Relaxed structures: AlBN2

In AlBN2, every N atom was replaced by P or As. Each began in the structure of AlBN2, and the atoms and the lattice relaxed within its symmetry.

AlBN2 (Cmm2), unstable to distortion according to a learned potential, relaxed in rev-vdW-DF2 (VASP):
{"group": "Cmm2", "cell": {"a": 2.783, "b": 6.779, "c": 4.977}, "sites": [["Al", "2b", 0, 0.5, 0.5028], ["B", "2a", 0, 0, 0.0055], ["N", "2a", 0, 0, 0.293], ["N", "2b", 0, 0.5, 0.8653]]}

AlBN2 (Cmm2), unstable to distortion according to a learned potential, relaxed in vdW-DF (SIESTA):
{"group": "Cmm2", "cell": {"a": 2.812, "b": 7.023, "c": 5.012}, "sites": [["Al", "2b", 0, 0.5, 0.5022], ["B", "2a", 0, 0, 0.0057], ["N", "2a", 0, 0, 0.2945], ["N", "2b", 0, 0.5, 0.8642]]}

AlBP2 (Cmm2), unstable to distortion according to a learned potential, relaxed in rev-vdW-DF2 (VASP):
{"group": "Cmm2", "cell": {"a": 3.515, "b": 7.326, "c": 6.31}, "sites": [["Al", "2b", 0, 0.5, 0.5056], ["B", "2a", 0, 0, 0.0002], ["P", "2a", 0, 0, 0.2953], ["P", "2b", 0, 0.5, 0.8655]]}

AlBP2 (Cmm2), unstable to distortion according to a learned potential, relaxed in vdW-DF (SIESTA):
{"group": "Cmm2", "cell": {"a": 3.565, "b": 7.945, "c": 6.384}, "sites": [["Al", "2b", 0, 0.5, 0.5048], ["B", "2a", 0, 0, 0.0008], ["P", "2a", 0, 0, 0.2974], ["P", "2b", 0, 0.5, 0.8637]]}

AlBAs2 (Cmm2), unstable to distortion according to a learned potential, relaxed in rev-vdW-DF2 (VASP):
{"group": "Cmm2", "cell": {"a": 3.693, "b": 7.457, "c": 6.586}, "sites": [["Al", "2b", 0, 0.5, 0.5048], ["As", "2a", 0, 0, 0.2981], ["As", "2b", 0, 0.5, 0.8632], ["B", "2a", 0, 0, 0.0004]]}

AlBAs2 (Cmm2), unstable to distortion according to a learned potential, relaxed in vdW-DF (SIESTA) (doubtful: it relaxed to a cell whose proportions differ from the given one's by over 8%):
{"group": "Cmm2", "cell": {"a": 3.749, "b": 8.319, "c": 6.676}, "sites": [["Al", "2b", 0, 0.5, 0.5039], ["As", "2a", 0, 0, 0.2997], ["As", "2b", 0, 0.5, 0.8617], ["B", "2a", 0, 0, 0.0013]]}
